Relaxed structures from a DFT study of Ti on Hf's site in HfO2 (P42/nmc)

They can include metastable forms and reference structures, such as a clean host or a free molecule. Learned potentials proposed many of the starting structures, and made any amorphous part.

A periodic cell (19 Hf, 40 O and 1 Ti atoms, charge +1, net moment 1 μB), relaxed in HSE06:
60
Lattice="3.5764 7.1528 -5.2019 3.5764 7.1528 5.2019 7.1528 -3.5764 -5.2019" pbc="T T T"
O 9.83 2.747 -8.077
O 8.023 4.495 -7.551
Hf 6.258 4.421 -6.535
Hf 9.83 4.463 -6.506
O 9.959 2.648 -5.485
O 6.289 6.176 -5.468
O 13.372 9.827 -5.464
O 6.259 2.741 -5.423
O 9.802 6.248 -5.389
O 7.98 0.919 -4.984
O 4.36 4.446 -4.974
O 8.145 4.395 -4.975
O 11.817 7.891 -4.97
O 7.948 8.044 -4.771
Hf 8.024 -0.909 -3.978
Hf 7.974 6.155 -3.975
Hf 4.485 2.648 -3.933
Hf 8.002 2.641 -3.851
Hf 4.464 6.191 -3.909
Hf 11.619 9.742 -3.94
Hf 8.023 9.865 -3.861
Hf 11.453 6.253 -3.773
O 6.198 10.197 -3.067
O 2.655 2.608 -3.047
O 9.844 2.622 -2.87
O 6.294 -0.96 -2.813
O 6.224 2.771 -2.825
O 6.265 6.285 -2.826
O 9.632 6.521 -2.805
O 9.833 9.752 -2.839
O 4.452 4.497 -2.366
O 8.057 4.457 -2.376
O 11.634 8.021 -2.365
O 8.112 11.667 -2.38
O 7.966 0.994 -2.335
O 4.552 8.078 -2.314
O 4.478 0.887 -2.216
O 7.765 8.377 -2.034
Hf 2.678 4.486 -1.354
Hf 6.265 11.592 -1.4
Hf 6.254 0.837 -1.281
Hf 2.626 0.866 -1.313
Hf 6.251 4.409 -1.295
Hf 9.763 4.417 -1.259
Ti 6.06 7.85 -1.293
Hf 9.796 8.048 -1.206
O 6.583 9.564 -0.577
O 2.666 2.705 -0.392
O 9.924 6.17 -0.255
O 6.304 6.325 -0.294
O 6.349 2.588 -0.235
O 4.62 4.453 0.231
O 4.533 8.099 0.233
O 0.986 0.831 0.277
O 7.994 4.454 0.257
O 8.392 7.974 0.453
Hf 4.46 6.247 1.261
Hf 8.06 6.216 1.362
O 6.235 6.381 2.313
O 4.349 8.146 2.864

A periodic cell (19 Hf, 40 O and 1 Ti atoms, charge -3, net moment 1 μB), relaxed in HSE06:
60
Lattice="3.5764 7.1528 -5.2019 3.5764 7.1528 5.2019 7.1528 -3.5764 -5.2019" pbc="T T T"
O 9.791 2.243 -8.407
O 8.145 4.367 -7.632
Hf 6.292 4.49 -6.484
Hf 9.849 4.733 -6.417
O 9.537 2.752 -5.792
O 13.699 9.779 -5.754
O 6.438 2.693 -5.544
O 6.116 6.273 -5.495
O 9.649 6.504 -5.341
O 7.992 4.615 -4.98
O 11.717 8.092 -5.044
O 7.975 0.791 -4.948
O 4.56 4.345 -4.944
O 7.666 8.105 -4.622
Hf 8.086 2.69 -4.08
Hf 4.428 6.304 -4.075
Hf 11.624 6.261 -4.019
Hf 7.995 10.011 -3.992
Hf 11.462 9.783 -3.811
Hf 8.097 -0.917 -3.724
Hf 4.421 2.651 -3.707
Hf 8.012 6.321 -3.717
O 9.889 3.024 -3.21
O 6.374 2.706 -2.877
O 6.105 6.079 -2.862
O 9.911 6.123 -2.879
O 6.217 -0.74 -2.795
O 2.549 2.726 -2.779
O 6.341 9.812 -2.753
O 9.685 9.905 -2.831
O 4.203 7.875 -2.563
O 8.268 1.093 -2.467
O 11.434 8.067 -2.395
O 8.017 11.767 -2.372
O 8.029 4.559 -2.321
O 4.441 4.248 -2.235
O 8.004 7.748 -2.086
O 4.517 1.192 -2.039
Hf 9.899 4.399 -1.488
Hf 6.489 0.963 -1.426
Hf 2.554 4.52 -1.435
Ti 6.005 8.072 -1.384
Hf 6.234 4.537 -1.315
Hf 6.319 11.37 -1.183
Hf 2.728 0.997 -1.143
Hf 9.738 7.964 -1.145
O 9.749 6.099 -0.265
O 6.15 2.623 -0.204
O 2.726 2.841 -0.192
O 6.373 6.301 -0.165
O 6.399 9.686 -0.029
O 0.97 1.013 0.212
O 8.025 4.289 0.194
O 4.49 4.645 0.24
O 4.303 8.023 0.199
O 8.413 8.026 0.579
Hf 8.098 6.095 1.16
Hf 4.677 6.336 1.39
O 6.458 6.244 2.406
O 4.62 7.976 2.823

A periodic cell (19 Hf, 40 O and 1 Ti atoms, charge -4), relaxed in HSE06:
60
Lattice="3.5764 7.1528 -5.2019 3.5764 7.1528 5.2019 7.1528 -3.5764 -5.2019" pbc="T T T"
O 9.837 2.874 -8.17
O 7.941 4.46 -7.556
Hf 9.976 4.542 -6.755
Hf 6.248 4.433 -6.32
O 9.465 6.289 -5.815
O 9.861 2.826 -5.526
O 6.428 6.346 -5.494
O 13.233 9.663 -5.457
O 6.345 2.521 -5.416
O 7.887 4.42 -4.861
O 11.283 8.047 -4.871
O 8.14 8.202 -4.911
O 8.258 0.876 -4.81
O 4.75 4.436 -4.69
Hf 8.022 -1.114 -4.087
Hf 4.344 2.389 -4.119
Hf 8.097 6.319 -4.102
Hf 11.607 9.866 -3.891
Hf 7.91 2.642 -3.846
Hf 11.834 6.331 -3.799
Hf 4.599 6.187 -3.705
Hf 7.957 9.883 -3.695
O 6.228 -1.146 -3.187
O 9.836 6.476 -3.107
O 6.451 6.044 -2.91
O 6.084 10.062 -2.908
O 9.936 2.594 -2.842
O 6.1 2.763 -2.771
O 9.843 9.736 -2.83
O 2.839 2.84 -2.657
O 4.625 8.042 -2.511
O 4.452 0.745 -2.384
O 7.854 1.057 -2.285
O 8.166 4.292 -2.343
O 7.906 8.141 -2.303
O 11.738 8.125 -2.32
O 4.464 4.866 -2.006
O 8.024 11.236 -2.005
Hf 2.607 0.86 -1.471
Hf 9.773 7.974 -1.458
Hf 6.123 11.595 -1.471
Hf 6.375 4.557 -1.396
Hf 6.152 1.115 -1.163
Hf 9.866 4.278 -1.243
Hf 2.69 4.429 -1.074
Ti 6.536 8.165 -0.768
O 10.343 6.166 -0.645
O 2.617 2.512 -0.232
O 6.236 2.919 -0.164
O 6.178 6.186 -0.127
O 6.176 10.111 -0.083
O 0.868 0.615 0.104
O 4.308 8.303 0.072
O 8.188 4.563 0.202
O 8.437 7.657 0.183
O 4.173 4.513 0.555
Hf 4.42 6.519 1.092
Hf 7.772 6.214 1.441
O 5.966 6.076 2.501
O 4.404 8.143 2.691

A periodic cell (19 Hf, 40 O and 1 Ti atoms, charge +2), relaxed in DD-RSH-CAM:
60
Lattice="3.5764 7.1528 -5.2019 3.5764 7.1528 5.2019 7.1528 -3.5764 -5.2019" pbc="T T T"
O 9.923 2.905 -8.054
O 7.918 4.443 -7.608
Hf 6.154 4.462 -6.555
Hf 9.607 4.496 -6.491
O 6.263 2.704 -5.504
O 6.214 6.23 -5.505
O 13.437 9.798 -5.483
O 9.847 2.694 -5.425
O 9.83 6.282 -5.449
O 8.023 0.961 -5.029
O 4.444 4.418 -5.026
O 8.054 4.502 -4.988
O 11.713 8.022 -4.992
O 7.992 8.067 -4.96
Hf 8.024 -0.8 -4.019
Hf 4.467 2.664 -3.954
Hf 4.475 6.176 -4.01
Hf 8.002 2.713 -3.933
Hf 8.002 6.294 -3.893
Hf 7.967 9.82 -3.903
Hf 11.646 9.856 -3.929
Hf 11.611 6.345 -3.845
O 6.339 -1.175 -2.882
O 2.711 2.615 -2.887
O 6.24 2.727 -2.887
O 6.178 6.445 -2.869
O 9.828 6.403 -2.884
O 6.163 9.754 -2.885
O 9.808 9.759 -2.925
O 9.759 2.665 -2.838
O 4.514 0.77 -2.37
O 7.975 0.855 -2.414
O 4.471 4.512 -2.417
O 8.032 4.573 -2.389
O 11.73 8.094 -2.415
O 7.965 11.588 -2.423
O 8.034 8.078 -2.313
Hf 9.914 8.068 -1.354
Hf 2.676 0.897 -1.335
Hf 6.254 0.905 -1.283
Hf 9.798 4.45 -1.275
Hf 2.751 4.523 -1.307
Hf 6.254 4.492 -1.332
Hf 6.169 11.527 -1.328
Ti 6.611 7.993 -1.166
O 4.6 8.019 -1.093
O 2.671 2.731 -0.304
O 6.334 2.684 -0.304
O 6.435 6.312 -0.308
O 9.895 6.273 -0.3
O 6.372 9.71 -0.311
O 4.523 4.476 0.203
O 8.1 4.461 0.222
O 8.105 8.021 0.219
O 4.502 8.036 0.328
O 0.925 0.896 0.358
Hf 8.037 6.219 1.302
Hf 4.37 6.159 1.363
O 6.2 6.25 2.296
O 4.42 8.062 2.849

A periodic cell (19 Hf, 40 O and 1 Ti atoms, charge +1, net moment 1 μB), relaxed in DD-RSH-CAM:
60
Lattice="3.5764 7.1528 -5.2019 3.5764 7.1528 5.2019 7.1528 -3.5764 -5.2019" pbc="T T T"
O 9.886 2.835 -8.07
O 7.977 4.439 -7.562
Hf 6.211 4.458 -6.539
Hf 9.745 4.487 -6.458
O 6.269 2.704 -5.498
O 9.815 2.66 -5.456
O 6.23 6.222 -5.501
O 9.804 6.314 -5.461
O 13.45 9.819 -5.48
O 7.996 0.942 -5.008
O 4.413 4.402 -5.016
O 8.098 4.492 -4.963
O 11.734 8.014 -4.98
O 7.977 8.075 -4.919
O 4.572 8.041 -4.702
Hf 8.035 -0.794 -3.968
Hf 4.464 6.143 -3.973
Hf 4.458 2.646 -3.93
Hf 8.025 2.706 -3.921
Hf 8.007 6.274 -3.907
Hf 11.581 6.288 -3.882
Hf 11.636 9.833 -3.915
Hf 8.008 9.88 -3.933
O 6.308 -1.085 -2.869
O 2.673 2.6 -2.92
O 9.8 2.631 -2.862
O 6.239 2.76 -2.893
O 6.222 6.191 -2.897
O 9.8 6.394 -2.876
O 9.804 9.746 -2.91
O 6.228 9.984 -2.943
O 7.972 0.898 -2.389
O 4.426 4.469 -2.401
O 8.064 4.496 -2.363
O 11.676 8.083 -2.391
O 8.05 11.638 -2.396
O 4.511 0.848 -2.342
O 7.945 8.064 -2.275
O 4.663 8.048 -1.732
Hf 6.237 4.505 -1.361
Hf 6.223 11.548 -1.359
Hf 2.688 0.898 -1.302
Hf 6.256 0.919 -1.283
Hf 9.781 4.441 -1.266
Hf 2.688 4.509 -1.327
Hf 9.857 8.05 -1.33
Ti 6.51 7.996 -1.143
O 2.674 2.733 -0.324
O 6.308 2.683 -0.295
O 9.91 6.239 -0.288
O 6.357 6.341 -0.298
O 6.35 9.684 -0.336
O 4.549 4.508 0.203
O 8.057 4.469 0.249
O 8.147 8.004 0.262
O 4.335 8.053 0.363
Hf 4.425 6.237 1.324
Hf 8.061 6.217 1.327
O 6.245 6.304 2.3
O 4.423 8.055 2.967

A periodic cell (19 Hf, 40 O and 1 Ti atoms), relaxed in DD-RSH-CAM:
60
Lattice="3.5764 7.1528 -5.2019 3.5764 7.1528 5.2019 7.1528 -3.5764 -5.2019" pbc="T T T"
O 9.865 2.765 -8.074
O 8.037 4.443 -7.541
Hf 6.285 4.456 -6.533
Hf 9.888 4.472 -6.478
O 9.822 2.634 -5.473
O 6.279 2.729 -5.473
O 6.255 6.22 -5.513
O 9.811 6.305 -5.467
O 13.386 9.846 -5.466
O 7.978 0.892 -4.944
O 4.35 4.429 -4.948
O 8.123 4.469 -4.942
O 11.711 8.015 -4.936
O 7.98 8.065 -4.881
Hf 8.063 -0.883 -3.916
Hf 4.484 2.667 -3.891
Hf 8.047 2.68 -3.898
Hf 4.475 6.206 -3.919
Hf 8.032 6.244 -3.916
Hf 11.574 6.254 -3.884
Hf 11.625 9.832 -3.905
Hf 8.045 9.886 -3.916
O 6.303 -1.015 -2.858
O 2.666 2.611 -2.926
O 9.839 2.608 -2.866
O 6.257 2.754 -2.865
O 6.255 6.055 -2.946
O 9.794 6.379 -2.857
O 9.809 9.748 -2.872
O 6.264 10.037 -2.948
O 4.51 0.883 -2.292
O 8.003 0.914 -2.333
O 4.424 4.443 -2.337
O 8.097 4.449 -2.333
O 11.636 8.071 -2.34
O 8.098 11.647 -2.337
O 4.652 8.041 -2.235
O 7.87 8.049 -2.232
Hf 2.684 0.892 -1.305
Hf 6.276 0.917 -1.279
Hf 9.823 4.442 -1.276
Hf 2.658 4.483 -1.332
Hf 6.258 4.518 -1.333
Ti 6.26 8.044 -1.302
Hf 9.786 8.045 -1.273
Hf 6.265 11.572 -1.333
O 6.263 6.435 -0.371
O 6.263 9.654 -0.374
O 2.693 2.717 -0.312
O 6.29 2.668 -0.264
O 9.866 6.209 -0.267
O 0.966 0.875 0.319
O 4.595 4.509 0.253
O 7.963 4.499 0.267
O 8.252 8.039 0.342
O 4.274 8.052 0.339
Hf 4.461 6.27 1.312
Hf 8.099 6.261 1.319
O 6.278 6.328 2.276
O 4.434 8.056 2.907

A periodic cell (19 Hf, 40 O and 1 Ti atoms, charge -1, net moment 1 μB), relaxed in DD-RSH-CAM:
60
Lattice="3.5764 7.1528 -5.2019 3.5764 7.1528 5.2019 7.1528 -3.5764 -5.2019" pbc="T T T"
O 9.84 2.708 -8.087
O 8.053 4.464 -7.526
Hf 6.296 4.469 -6.493
Hf 9.889 4.477 -6.5
O 6.291 2.7 -5.497
O 9.811 2.66 -5.497
O 6.271 6.251 -5.481
O 9.817 6.296 -5.505
O 13.406 9.832 -5.482
O 8.028 0.882 -4.912
O 4.443 4.464 -4.913
O 8.072 4.48 -4.912
O 11.656 8.038 -4.92
O 8.011 8.06 -4.927
Hf 8.061 -0.911 -3.904
Hf 4.454 2.667 -3.914
Hf 8.049 2.681 -3.903
Hf 11.621 6.248 -3.921
Hf 4.481 6.256 -3.884
Hf 8.035 6.272 -3.903
Hf 8.039 9.833 -3.886
Hf 11.624 9.832 -3.908
O 6.27 -0.928 -2.893
O 2.669 2.643 -2.879
O 6.247 2.703 -2.894
O 9.851 2.66 -2.893
O 6.26 6.115 -2.896
O 9.827 6.292 -2.893
O 9.832 9.807 -2.884
O 6.26 9.975 -2.895
O 4.48 0.897 -2.327
O 8.029 0.927 -2.31
O 4.434 4.447 -2.303
O 8.069 4.437 -2.31
O 4.53 8.038 -2.328
O 7.991 8.053 -2.327
O 11.621 8.051 -2.324
O 8.088 11.642 -2.304
Hf 2.686 0.893 -1.301
Hf 6.26 0.926 -1.307
Hf 9.838 4.435 -1.308
Hf 2.65 4.468 -1.293
Hf 6.252 4.519 -1.301
Ti 6.26 8.045 -1.298
Hf 9.785 8.037 -1.299
Hf 6.269 11.572 -1.3
O 2.676 2.687 -0.278
O 6.272 2.683 -0.281
O 9.861 6.218 -0.303
O 6.253 6.312 -0.279
O 6.273 9.777 -0.28
O 0.935 0.876 0.274
O 4.504 4.474 0.29
O 8.02 4.476 0.281
O 8.189 8.04 0.291
O 4.335 8.052 0.29
Hf 4.488 6.271 1.285
Hf 8.051 6.266 1.281
O 6.273 6.296 2.323
O 4.466 8.04 2.875

A periodic cell (19 Hf, 40 O and 1 Ti atoms, charge -2, net moment 2 μB), relaxed in DD-RSH-CAM:
60
Lattice="3.5764 7.1528 -5.2019 3.5764 7.1528 5.2019 7.1528 -3.5764 -5.2019" pbc="T T T"
O 9.832 2.506 -8.127
O 8.127 4.462 -7.536
Hf 6.316 4.504 -6.486
Hf 9.889 4.503 -6.467
O 9.646 2.696 -5.566
O 6.39 2.698 -5.541
O 9.911 6.311 -5.542
O 13.505 9.809 -5.514
O 6.215 6.306 -5.421
O 8.048 8.028 -4.957
O 8.046 0.842 -4.909
O 4.551 4.447 -4.86
O 8.012 4.558 -4.918
O 11.592 8.094 -4.925
Hf 8.043 2.701 -3.959
Hf 11.587 6.258 -3.969
Hf 4.443 6.313 -3.946
Hf 8.03 9.807 -3.921
Hf 11.6 9.836 -3.858
Hf 8.085 -0.907 -3.842
Hf 4.372 2.684 -3.824
Hf 7.973 6.295 -3.828
O 9.825 2.802 -2.96
O 6.249 -0.74 -2.919
O 6.258 2.621 -2.927
O 9.819 6.118 -2.93
O 9.803 10.005 -2.905
O 2.575 2.71 -2.797
O 6.193 6.16 -2.832
O 6.282 9.928 -2.823
O 4.363 8.047 -2.465
O 8.119 8.053 -2.442
O 8.094 0.948 -2.302
O 4.42 1.003 -2.317
O 7.986 4.45 -2.304
O 11.509 8.055 -2.332
O 4.433 4.328 -2.233
O 8.053 11.763 -2.242
Hf 6.257 0.958 -1.372
Hf 9.822 4.429 -1.369
Hf 2.671 0.911 -1.277
Hf 2.598 4.46 -1.289
Hf 6.214 4.524 -1.284
Ti 6.231 8.044 -1.293
Hf 9.755 8.046 -1.253
Hf 6.277 11.551 -1.248
O 6.191 2.718 -0.277
O 9.76 6.232 -0.338
O 2.687 2.659 -0.212
O 6.28 6.184 -0.124
O 6.25 9.881 -0.121
O 0.866 0.942 0.221
O 8.131 4.419 0.277
O 4.343 4.511 0.34
O 4.355 8.008 0.267
O 8.161 8.082 0.293
Hf 8.062 6.248 1.222
Hf 4.557 6.264 1.376
O 6.345 6.248 2.405
O 4.511 7.976 2.864

A periodic cell (19 Hf, 40 O and 1 Ti atoms, charge -4), relaxed in DD-RSH-CAM:
60
Lattice="3.5764 7.1528 -5.2019 3.5764 7.1528 5.2019 7.1528 -3.5764 -5.2019" pbc="T T T"
O 9.888 2.829 -8.184
O 8.024 4.377 -7.49
Hf 9.88 4.45 -6.603
Hf 6.302 4.513 -6.35
O 9.416 2.701 -5.644
O 9.675 6.293 -5.626
O 6.32 2.608 -5.514
O 13.421 9.773 -5.539
O 6.293 6.408 -5.426
O 8.104 8.166 -5.053
O 11.546 8.034 -4.991
O 8.077 0.812 -4.894
O 7.894 4.54 -4.838
O 4.771 4.485 -4.72
Hf 11.857 6.063 -4.083
Hf 4.41 2.556 -3.989
Hf 8.035 2.686 -3.97
Hf 8.15 6.396 -3.961
Hf 8.05 -0.953 -3.923
Hf 11.636 9.823 -3.857
Hf 4.625 6.251 -3.775
Hf 7.997 9.856 -3.842
O 6.248 -1.032 -2.989
O 9.857 2.576 -2.97
O 9.901 6.223 -2.954
O 6.176 2.762 -2.873
O 6.437 6.057 -2.886
O 9.801 9.882 -2.917
O 6.217 10.059 -2.906
O 2.762 2.864 -2.739
O 8.079 8.071 -2.536
O 4.523 0.882 -2.441
O 7.929 0.963 -2.379
O 8.143 4.281 -2.275
O 4.609 8.042 -2.262
O 11.626 8.227 -2.329
O 8.084 11.669 -2.177
O 4.455 4.768 -2.106
Hf 2.754 0.916 -1.397
Hf 6.335 4.537 -1.386
Hf 9.772 8.029 -1.446
Hf 6.165 11.671 -1.438
Hf 9.876 4.443 -1.273
Hf 6.26 1.015 -1.248
Hf 2.628 4.452 -1.203
Ti 5.92 8.146 -0.702
O 9.892 6.255 -0.39
O 6.264 2.798 -0.269
O 2.624 2.597 -0.245
O 6.495 10.058 -0.219
O 6.219 6.158 -0.106
O 8.151 7.982 0.128
O 0.818 0.85 0.311
O 8.145 4.487 0.293
O 4.012 7.834 0.297
O 4.22 4.512 0.419
Hf 8.011 6.277 1.265
Hf 4.634 6.271 1.411
O 6.371 6.154 2.505
O 4.516 7.985 2.881

A periodic cell (19 Hf, 40 O and 1 Ti atoms, charge +1, net moment 1 μB), relaxed in DD-RSH-CAM:
60
Lattice="3.5764 7.1528 -5.2019 3.5764 7.1528 5.2019 7.1528 -3.5764 -5.2019" pbc="T T T"
O 9.828 2.746 -8.082
O 8.025 4.496 -7.544
Hf 6.261 4.423 -6.533
Hf 9.832 4.463 -6.504
O 9.961 2.649 -5.49
O 6.287 6.177 -5.471
O 13.37 9.828 -5.47
O 6.258 2.741 -5.425
O 9.804 6.248 -5.393
O 7.974 0.922 -4.981
O 4.355 4.441 -4.971
O 8.147 4.397 -4.968
O 11.818 7.887 -4.967
O 7.948 8.043 -4.77
Hf 8.024 -0.904 -3.986
Hf 7.973 6.159 -3.974
Hf 4.494 2.647 -3.925
Hf 8.001 2.643 -3.853
Hf 4.46 6.19 -3.912
Hf 11.619 9.742 -3.945
Hf 8.021 9.863 -3.86
Hf 11.455 6.252 -3.77
O 2.658 2.608 -3.054
O 6.197 10.21 -3.071
O 9.846 2.621 -2.877
O 6.298 -0.961 -2.814
O 6.225 2.775 -2.827
O 6.259 6.273 -2.835
O 9.635 6.512 -2.805
O 9.831 9.754 -2.84
O 4.45 4.498 -2.36
O 8.055 4.455 -2.368
O 11.629 8.022 -2.364
O 8.11 11.667 -2.375
O 7.967 1 -2.332
O 4.551 8.075 -2.311
O 4.477 0.884 -2.21
O 7.761 8.376 -2.027
Hf 2.673 4.486 -1.354
Hf 6.262 11.611 -1.407
Hf 6.254 0.84 -1.278
Hf 2.627 0.866 -1.311
Hf 6.25 4.404 -1.29
Hf 9.764 4.419 -1.256
Ti 6.069 7.84 -1.303
Hf 9.789 8.049 -1.206
O 6.582 9.561 -0.587
O 2.661 2.703 -0.399
O 9.921 6.174 -0.259
O 6.302 6.317 -0.299
O 6.355 2.586 -0.237
O 4.621 4.451 0.237
O 4.538 8.099 0.237
O 0.984 0.833 0.281
O 7.995 4.456 0.264
O 8.399 7.976 0.462
Hf 4.463 6.248 1.255
Hf 8.064 6.217 1.366
O 6.235 6.381 2.308
O 4.352 8.145 2.868

A periodic cell (19 Hf, 40 O and 1 Ti atoms, charge -3, net moment 1 μB), relaxed in DD-RSH-CAM:
60
Lattice="3.5764 7.1528 -5.2019 3.5764 7.1528 5.2019 7.1528 -3.5764 -5.2019" pbc="T T T"
O 9.799 2.255 -8.39
O 8.147 4.38 -7.62
Hf 6.292 4.493 -6.486
Hf 9.851 4.712 -6.419
O 9.545 2.745 -5.778
O 13.694 9.79 -5.734
O 6.434 2.693 -5.546
O 6.117 6.274 -5.494
O 9.643 6.49 -5.358
O 7.988 4.602 -4.968
O 11.695 8.096 -5.036
O 7.98 0.804 -4.937
O 4.563 4.36 -4.928
O 7.678 8.1 -4.646
Hf 8.079 2.697 -4.066
Hf 4.439 6.308 -4.059
Hf 11.631 6.261 -4.023
Hf 7.986 9.991 -3.975
Hf 11.478 9.786 -3.814
Hf 8.088 -0.917 -3.737
Hf 4.41 2.657 -3.724
Hf 8.022 6.316 -3.727
O 9.885 3.003 -3.19
O 6.355 2.702 -2.893
O 6.122 6.085 -2.86
O 9.918 6.087 -2.897
O 9.7 9.938 -2.851
O 6.215 -0.736 -2.805
O 2.552 2.731 -2.784
O 6.318 9.851 -2.761
O 4.202 7.896 -2.56
O 8.244 1.098 -2.442
O 11.438 8.067 -2.384
O 8.023 11.763 -2.35
O 8.028 4.55 -2.314
O 4.444 4.252 -2.23
O 4.503 1.185 -2.063
O 8.068 7.768 -2.148
Hf 9.901 4.405 -1.484
Hf 6.46 0.965 -1.423
Hf 2.565 4.516 -1.425
Ti 6.07 8.019 -1.39
Hf 6.237 4.519 -1.309
Hf 6.317 11.409 -1.187
Hf 2.726 0.99 -1.147
Hf 9.755 7.972 -1.138
O 9.754 6.109 -0.267
O 6.152 2.638 -0.221
O 2.718 2.828 -0.201
O 6.367 6.255 -0.155
O 6.376 9.733 -0.042
O 0.973 1.006 0.216
O 8.043 4.29 0.208
O 4.3 8.027 0.207
O 4.469 4.628 0.261
O 8.364 8.029 0.547
Hf 8.093 6.099 1.166
Hf 4.665 6.331 1.385
O 6.451 6.231 2.401
O 4.62 7.959 2.833

A periodic cell (19 Hf, 40 O and 1 Ti atoms, charge -4), relaxed in DD-RSH-CAM:
60
Lattice="3.5764 7.1528 -5.2019 3.5764 7.1528 5.2019 7.1528 -3.5764 -5.2019" pbc="T T T"
O 9.834 2.871 -8.175
O 7.947 4.455 -7.549
Hf 9.973 4.536 -6.754
Hf 6.248 4.434 -6.324
O 9.466 6.285 -5.81
O 9.862 2.821 -5.529
O 6.435 6.345 -5.5
O 13.229 9.663 -5.467
O 6.341 2.528 -5.42
O 7.883 4.416 -4.859
O 11.286 8.046 -4.871
O 8.149 8.199 -4.897
O 8.252 0.878 -4.814
O 4.75 4.446 -4.692
Hf 8.025 -1.114 -4.086
Hf 4.338 2.398 -4.117
Hf 8.096 6.313 -4.102
Hf 11.605 9.863 -3.895
Hf 7.912 2.641 -3.842
Hf 11.826 6.327 -3.806
Hf 4.599 6.193 -3.706
Hf 7.959 9.884 -3.693
O 6.233 -1.147 -3.181
O 9.828 6.481 -3.103
O 6.451 6.043 -2.913
O 6.087 10.069 -2.916
O 9.931 2.595 -2.849
O 6.097 2.759 -2.783
O 9.844 9.729 -2.837
O 2.832 2.853 -2.663
O 4.611 8.044 -2.516
O 4.453 0.749 -2.382
O 7.854 1.064 -2.279
O 8.162 4.288 -2.337
O 11.735 8.123 -2.312
O 7.912 8.161 -2.276
O 4.465 4.869 -2.008
O 8.026 11.235 -2.006
Hf 2.606 0.86 -1.487
Hf 6.124 11.593 -1.472
Hf 6.372 4.557 -1.393
Hf 9.785 7.976 -1.45
Hf 6.151 1.107 -1.166
Hf 9.864 4.278 -1.247
Hf 2.691 4.432 -1.078
Ti 6.551 8.163 -0.752
O 10.333 6.165 -0.636
O 2.611 2.515 -0.241
O 6.239 2.911 -0.178
O 6.184 6.182 -0.122
O 6.173 10.113 -0.083
O 0.866 0.618 0.104
O 4.302 8.295 0.074
O 8.187 4.556 0.208
O 8.445 7.671 0.197
O 4.175 4.507 0.549
Hf 4.426 6.513 1.099
Hf 7.783 6.213 1.441
O 5.974 6.066 2.498
O 4.399 8.144 2.689

A periodic cell (20 Hf and 40 O atoms), relaxed in HSE06:
60
Lattice="3.5764 7.1528 -5.2019 3.5764 7.1528 5.2019 7.1528 -3.5764 -5.2019" pbc="T T T"
O 9.841 2.682 -8.075
O 8.051 4.465 -7.545
Hf 6.257 4.477 -6.518
Hf 9.832 4.479 -6.503
O 6.28 2.689 -5.478
O 9.822 2.686 -5.475
O 6.241 6.261 -5.484
O 9.858 6.267 -5.478
O 13.436 9.841 -5.476
O 8.045 0.89 -4.943
O 4.472 4.462 -4.949
O 8.051 4.487 -4.943
O 8.045 8.041 -4.937
O 11.624 8.068 -4.944
Hf 8.041 -0.889 -3.89
Hf 4.474 2.688 -3.89
Hf 8.045 2.688 -3.931
Hf 4.465 6.258 -3.929
Hf 8.049 6.265 -3.887
Hf 11.624 6.267 -3.931
Hf 8.049 9.845 -3.931
Hf 11.62 9.84 -3.891
O 6.243 -0.873 -2.876
O 2.671 2.702 -2.882
O 6.271 2.679 -2.875
O 9.821 2.7 -2.872
O 6.246 6.278 -2.885
O 9.848 6.251 -2.877
O 6.269 9.831 -2.885
O 9.824 9.848 -2.875
O 4.463 0.92 -2.335
O 8.053 0.881 -2.341
O 4.474 4.465 -2.346
O 8.04 4.497 -2.341
O 8.053 8.026 -2.334
O 4.462 8.078 -2.336
O 11.617 8.064 -2.343
O 8.042 11.645 -2.347
Hf 2.681 0.899 -1.302
Hf 6.258 0.899 -1.315
Hf 2.681 4.476 -1.319
Hf 6.255 4.477 -1.305
Hf 9.834 4.475 -1.316
Hf 9.833 8.049 -1.302
Hf 6.255 8.051 -1.315
Hf 6.261 11.628 -1.305
O 2.706 2.692 -0.282
O 6.241 2.687 -0.277
O 6.289 6.265 -0.283
O 9.818 6.26 -0.276
O 6.238 9.84 -0.283
O 0.901 0.911 0.264
O 4.477 4.49 0.254
O 8.049 4.46 0.258
O 4.477 8.038 0.265
O 8.051 8.067 0.266
Hf 4.464 6.264 1.311
Hf 8.043 6.261 1.269
O 6.268 6.257 2.32
O 4.476 8.038 2.865

A periodic cell (20 Hf and 40 O atoms), relaxed in DD-RSH-CAM:
60
Lattice="3.5764 7.1528 -5.2019 3.5764 7.1528 5.2019 7.1528 -3.5764 -5.2019" pbc="T T T"
O 9.816 2.728 -8.076
O 8.019 4.5 -7.523
Hf 6.249 4.476 -6.467
Hf 9.826 4.489 -6.527
O 6.238 2.68 -5.465
O 9.858 2.71 -5.474
O 6.296 6.283 -5.476
O 9.803 6.263 -5.471
O 13.384 9.838 -5.475
O 8.064 0.923 -4.918
O 4.499 4.501 -4.917
O 8.033 4.466 -4.922
O 11.6 8.049 -4.917
O 8.06 8.083 -4.913
Hf 8.044 -0.882 -3.923
Hf 4.465 2.697 -3.917
Hf 8.039 2.696 -3.875
Hf 4.468 6.276 -3.863
Hf 8.043 6.27 -3.929
Hf 11.617 6.273 -3.872
Hf 8.041 9.848 -3.863
Hf 11.617 9.855 -3.917
O 6.269 -0.923 -2.873
O 2.69 2.658 -2.874
O 6.241 2.726 -2.867
O 9.842 2.664 -2.873
O 6.271 6.241 -2.874
O 9.817 6.311 -2.868
O 9.845 9.82 -2.867
O 6.237 9.874 -2.872
O 4.487 0.878 -2.316
O 8.022 0.922 -2.318
O 4.45 4.507 -2.317
O 8.063 4.466 -2.319
O 4.483 8.031 -2.315
O 11.642 8.04 -2.317
O 8.026 8.089 -2.311
O 8.06 11.611 -2.318
Hf 2.679 0.906 -1.315
Hf 6.254 0.913 -1.263
Hf 2.684 4.488 -1.264
Hf 6.258 4.485 -1.319
Hf 9.829 4.487 -1.269
Hf 6.256 8.066 -1.267
Hf 9.833 8.058 -1.321
Hf 6.25 11.642 -1.319
O 2.649 2.684 -0.27
O 6.282 2.714 -0.265
O 6.229 6.261 -0.271
O 9.862 6.284 -0.269
O 6.282 9.868 -0.27
O 0.884 0.889 0.283
O 4.442 4.469 0.284
O 8.06 4.504 0.281
O 8.021 8.047 0.287
O 4.49 8.076 0.282
Hf 4.464 6.273 1.284
Hf 8.043 6.276 1.336
O 6.239 6.306 2.328
O 4.447 8.087 2.883
